La3RhIn3Sn2 (P-62m)

The starting structure is a calculated one from the Alexandria database (agm002352177).

How was it computed?
r2SCAN: meta-GGA DFT (VASP), gave the structure
PBEsol: plane-wave DFT (VASP), relaxed for itself
PET-MAD-S 1.6: machine-learned potential, relaxed for itself

Computing times, on virtual CPUs of a shared AMD EPYC server
Method | k-points | One run
r2SCAN (VASP) | 5×5×7 | not given
PBEsol (VASP) | 5×5×7 | not given
mBEEF (VASP) | 5×5×7 | not given
PET-MAD-S 1.6 | n/a | under 1 s on 1 CPU
PBEsol+DMFT (w2dynamics) | 8×6×6 | 11 min on 8 CPUs
One run is the wall time to compute the 9-atom cell from scratch, at fixed geometry with those k-points, plus any analysis of its bands, orbitals and charges, which differs between methods. DMFT's k-points and times are for primitive cells, which can have fewer atoms, and one run covers its bands and all the iterations of its loop.

The density of states is a broadened average over interpolated bands, and can be 20% or more from the value at the Fermi level itself.

Where are the atoms?
The crystal is hexagonal (P-62m). Its primitive cell in fractional coordinates:
a, b, c = 7.766, 7.766, 4.628 Å; α, β, γ = 90°, 90°, 120°
Rh 0 0 0
In 0.7715 0 0.5
In 0.2285 0.2285 0.5
In 0 0.7715 0.5
Sn 0.3333 0.6667 0.5
Sn 0.6667 0.3333 0.5
La 0.3899 0 0
La 0.6101 0.6101 0
La 0 0.3899 0

What is known of its stability?
At 0 K, PET-MAD-S 1.6 finds no imaginary vibration in a supercell of 72 atoms.

What does the calculation predict?
Property | Method and value
Formation energy (eV/atom) | r2SCAN gives −0.832, PBEsol gives −0.740, PET-MAD-S 1.6 gives −0.820
Volume per atom (Å³) | r2SCAN gives 26.86, PBEsol gives 25.78, PET-MAD-S 1.6 gives 26.98
Bulk modulus (GPa) | PET-MAD-S 1.6 gives 54
Density of states at E_F (states/eV per atom) | r2SCAN gives 0.42, PBEsol gives 0.40

It has no band gap in r2SCAN. Dynamical mean-field theory (PBEsol+DMFT in w2dynamics; U = 4.5 eV and J = 0.67 eV on Rh d; no 4f states) describes the paramagnet at 600 K. Such results depend on U and J. The paramagnet is a Fermi liquid. It has a mass enhancement of 1.0 and no large unscreened d moment.